Crystal record: HfNb2Mo3 (P4/mmm)

This crystal was modelled from TiNb2Mo3 (P4/mmm) by replacing Ti by Hf.

The geometry is from r2SCAN (our DFT code, 500 eV cutoff) under symmetry constraints. Values from PBEsol (our DFT code) follow a separate relaxation.

Computing times, on virtual CPUs of a shared Intel Xeon server
Method | k-points | One run
r2SCAN (our DFT code) | 12×12×4 | 88 s on 1 CPU
PBEsol (our DFT code) | 12×12×4 | 62 s on 1 CPU
OFR2 (VASP) | 12×12×4 | not given
r2SCAN+SOC (our DFT code) | 12×12×4 | 65 s on 2 CPUs
HSE06 (our DFT code) | 10×10×3 | 57 s on 4 CPUs
HISS (our DFT code) | 10×10×3 | 64 s on 4 CPUs
One run is the wall time to compute the 6-atom cell from scratch, at fixed geometry with those k-points, plus any analysis of its bands, orbitals and charges, which differs between methods.

The plasma energy is the unscreened one, from the bands' slopes on the Fermi surface, which was sampled on a fine grid of its own, and not on the k-mesh. It is not the plasmon's energy, which is shifted by transitions between bands. Among metals that have been measured, Drude fits to optical data mostly come within 10% of such values for simple and noble metals. They are up to about 40% lower for transition metals and their compounds, and lower still for strongly correlated ones. The mean over directions is a root mean square. Spin-orbit coupling can matter with Hf: in tests on metals with 5d elements, it lowered the plasma energy by 5% typically and 17% at most. The resistivity is only the part that phonons cause in a perfect, ordered crystal, by the Boltzmann equation with harmonic phonons and no thermal expansion. In tests, half of 74 compounds measured 1.1 to 2 times r2SCAN's value, or 1.2 to 2.1 times PBEsol's, in part from their defects. A quarter measured more, carbides often several times as much, and a few about a third less than was computed. Spin-orbit coupling is left out, and can matter with Hf: in tests with Ta, W, Re, Ir and Pt, leaving it out put the resistivity 4 to 36% low. The mean over directions is the inverse of the mean conductivity, and is near a polycrystal's value.

Property | r2SCAN | PBEsol
Formation energy (eV/atom) | −0.072 | −0.080
Volume per atom (Å³) | 17.16 | 16.74
Resistivity from phonons at 300 K (mean over directions), in μΩ cm | 13.6 | 11.1
Drude plasma energy (mean over directions), in eV | 6.94 | 7.12

It has no band gap in r2SCAN. It has none in HSE06 or HISS either.

At 0 K, r2SCAN finds no imaginary vibration in a supercell of 192 atoms.

{"space_group": "P4/mmm (No. 123)", "abc_angstrom": [3.235, 3.235, 9.837], "angles": [90, 90, 90], "sites": [["Hf", "1a", 0, 0, 0], ["Nb", "2g", 0, 0, 0.3352], ["Mo", "1d", 0.5, 0.5, 0.5], ["Mo", "2h", 0.5, 0.5, 0.1776]]}